Relaxed structures: EuRu2Si2

In EuRu2Si2, a fraction x of the Ru atoms was replaced by Co. Every composition used one cell of 10 atoms with 4 of these sites, and the atoms and the lattice relaxed.

EuRu2Si2 (I4/mmm), spin-polarized, relaxed in PBEsol:
{"group": "I4/mmm", "cell": {"a": 4.164, "c": 9.727}, "sites": [["Eu", "2a", 0, 0, 0], ["Ru", "4d", 0, 0.5, 0.25], ["Si", "4e", 0, 0, 0.3646]]}

EuRu2Si2 (I4/mmm), spin-polarized, relaxed in r2SCAN:
{"group": "I4/mmm", "cell": {"a": 4.205, "c": 9.835}, "sites": [["Eu", "2a", 0, 0, 0], ["Ru", "4d", 0, 0.5, 0.25], ["Si", "4e", 0, 0, 0.3605]]}

EuRu2Si2 (I4/mmm), spin-polarized, relaxed in HSE12:
{"group": "I4/mmm", "cell": {"a": 4.237, "c": 9.893}, "sites": [["Eu", "2a", 0, 0, 0], ["Ru", "4d", 0, 0.5, 0.25], ["Si", "4e", 0, 0, 0.3503]]}

EuRu2Si2 (I4/mmm), spin-polarized, relaxed in HSE06:
{"group": "I4/mmm", "cell": {"a": 4.227, "c": 9.892}, "sites": [["Eu", "2a", 0, 0, 0], ["Ru", "4d", 0, 0.5, 0.25], ["Si", "4e", 0, 0, 0.3531]]}

Eu2CoRu3Si4 (C222), spin-polarized, relaxed in r2SCAN:
{"group": "C222", "cell": {"a": 5.835, "b": 9.918, "c": 5.836}, "sites": [["Co", "2d", 0, 0, 0.5], ["Eu", "4k", 0.25, 0.25, 0.7487], ["Ru", "2a", 0, 0, 0], ["Ru", "2b", 0, 0.5, 0], ["Ru", "2c", 0, 0.5, 0.5], ["Si", "8l", 0.2458, 0.1122, 0.2541]]}

EuCoRuSi2 (I-4m2), spin-polarized, relaxed in PBEsol:
{"group": "I-4m2", "cell": {"a": 4.009, "c": 9.876}, "sites": [["Co", "2d", 0, 0.5, 0.75], ["Eu", "2a", 0, 0, 0], ["Ru", "2c", 0, 0.5, 0.25], ["Si", "4e", 0, 0, 0.3673]]}

EuCoRuSi2 (I-4m2), spin-polarized, relaxed in r2SCAN:
{"group": "I-4m2", "cell": {"a": 4.046, "c": 10.005}, "sites": [["Co", "2d", 0, 0.5, 0.75], ["Eu", "2a", 0, 0, 0], ["Ru", "2c", 0, 0.5, 0.25], ["Si", "4e", 0, 0, 0.3635]]}

Eu2Co3RuSi4 (C222), spin-polarized, relaxed in r2SCAN:
{"group": "C222", "cell": {"a": 5.619, "b": 10.024, "c": 5.619}, "sites": [["Co", "2a", 0, 0, 0], ["Co", "2b", 0, 0.5, 0], ["Co", "2d", 0, 0, 0.5], ["Eu", "4k", 0.25, 0.25, 0.751], ["Ru", "2c", 0, 0.5, 0.5], ["Si", "8l", 0.2448, 0.1135, 0.2444]]}

EuCo2Si2 (I4/mmm), spin-polarized, relaxed in PBEsol:
{"group": "I4/mmm", "cell": {"a": 3.862, "c": 9.911}, "sites": [["Co", "4d", 0, 0.5, 0.25], ["Eu", "2a", 0, 0, 0], ["Si", "4e", 0, 0, 0.3673]]}

EuCo2Si2 (I4/mmm), spin-polarized, relaxed in r2SCAN:
{"group": "I4/mmm", "cell": {"a": 3.89, "c": 10.081}, "sites": [["Co", "4d", 0, 0.5, 0.25], ["Eu", "2a", 0, 0, 0], ["Si", "4e", 0, 0, 0.3638]]}

EuCo2Si2 (I4/mmm), spin-polarized, relaxed in HSE12:
{"group": "I4/mmm", "cell": {"a": 3.895, "c": 10.34}, "sites": [["Co", "4d", 0, 0.5, 0.25], ["Eu", "2a", 0, 0, 0], ["Si", "4e", 0, 0, 0.3529]]}

EuCo2Si2 (I4/mmm), spin-polarized, relaxed in HSE06:
{"group": "I4/mmm", "cell": {"a": 3.892, "c": 10.288}, "sites": [["Co", "4d", 0, 0.5, 0.25], ["Eu", "2a", 0, 0, 0], ["Si", "4e", 0, 0, 0.356]]}
